Relaxed structures: HfPtGe

In HfPtGe, every Hf atom was replaced by Ti or Zr. Each began in the structure of HfPtGe, and the atoms and the lattice relaxed within its symmetry.

HfPtGe (F-43m), relaxed in PBE (VASP):
{"group": "F-43m", "cell": {"a": 6.171}, "sites": [["Ge", "4b", 0, 0, 0.5], ["Hf", "4a", 0, 0, 0], ["Pt", "4d", 0.25, 0.25, 0.75]]}

TiPtGe (F-43m), relaxed in PBE (VASP):
{"group": "F-43m", "cell": {"a": 5.988}, "sites": [["Ge", "4b", 0, 0, 0.5], ["Pt", "4d", 0.25, 0.25, 0.75], ["Ti", "4a", 0, 0, 0]]}

TiPtGe (F-43m), held on the lattice of HfPtGe, relaxed in PBE (VASP):
{"group": "F-43m", "cell": {"a": 6.171}, "sites": [["Ge", "4b", 0, 0, 0.5], ["Pt", "4d", 0.25, 0.25, 0.75], ["Ti", "4a", 0, 0, 0]]}

TiPtGe (F-43m), held on the lattice of HfPtGe, relaxed in LDA (SIESTA):
{"group": "F-43m", "cell": {"a": 6.062}, "sites": [["Ge", "4b", 0, 0, 0.5], ["Pt", "4d", 0.25, 0.25, 0.75], ["Ti", "4a", 0, 0, 0]]}
